Computed properties of LuTaO4 (Cmcm)

LuTaO4 was built from ScVO4 (Cmcm) by replacing Sc by Lu, then replacing V by Ta.

Method
r2SCAN: meta-GGA DFT (our DFT code), gave the structure
HSE06: hybrid DFT (our DFT code), at the r2SCAN geometry
PBEsol: plane-wave DFT (our DFT code), relaxed for itself
SevenNet-0: machine-learned potential, relaxed for itself

Computing times, on virtual CPUs of a shared AMD EPYC server
Method | k-points | One run
r2SCAN (our DFT code) | 6×6×4 | 64 s on 1 CPU
PBEsol (our DFT code) | 6×6×4 | 38 s on 1 CPU
r2SCAN+D3(BJ)-ATM (our DFT code) | 6×6×4 | 40 s on 1 CPU
MVS (VASP) | 6×6×4 | not given
HSE06 (our DFT code) | 3×3×2 | 45 s on 1 CPU
HSE06+BSE (VASP) | 5×5×3 | not given
SevenNet-0 | n/a | under 1 s on 1 CPU
One run is the wall time to compute the 12-atom cell from scratch, at fixed geometry with those k-points, plus any analysis of its bands, orbitals and charges, which differs between methods. The time of a method with +BSE in its name includes its semilocal bands and screening, but not the run whose gap it borrows.

Structure
{"space_group": "Cmcm (No. 63)", "abc_angstrom": [6.075, 8.916, 6.901], "angles": [90, 90, 90], "sites": [["O", "8f", 0, 0.242, 0.5382], ["O", "8g", 0.2368, 0.0234, 0.25], ["Lu", "4a", 0, 0, 0], ["Ta", "4c", 0, 0.6384, 0.25]]}

Lu has 6 O at 2.17 to 2.26 Å; Ta has 4 O at 1.81 to 1.90 Å.

Properties
Property | Method and value
Band gap (eV) | r2SCAN gives 5.02, HSE06 gives 6.07, PBEsol gives 4.35
Formation energy (eV/atom) | r2SCAN gives −3.338, PBEsol gives −3.104
Volume per atom (Å³) | r2SCAN gives 15.58, PBEsol gives 15.48, SevenNet-0 gives 15.99
Mean static permittivity | r2SCAN gives 9.1, PBEsol gives 9.7
Bulk modulus (GPa) | PBEsol gives 68, SevenNet-0 gives 69
Harmonic-mean electron mass (m_e) | r2SCAN gives 0.536, PBEsol gives 0.520
Mean electronic permittivity | r2SCAN gives 3.41, PBEsol gives 3.67

In r2SCAN the gap is direct; the valence edge is mainly O p. The hybrid M08-HX in the program VASP has no result, as it failed a test of convergence.

Experiment
A sample of this composition has been made, with a cell that fits P2/c (Dias et al., 2016).

Stability
At 0 K, r2SCAN finds no imaginary vibration at the zone centre.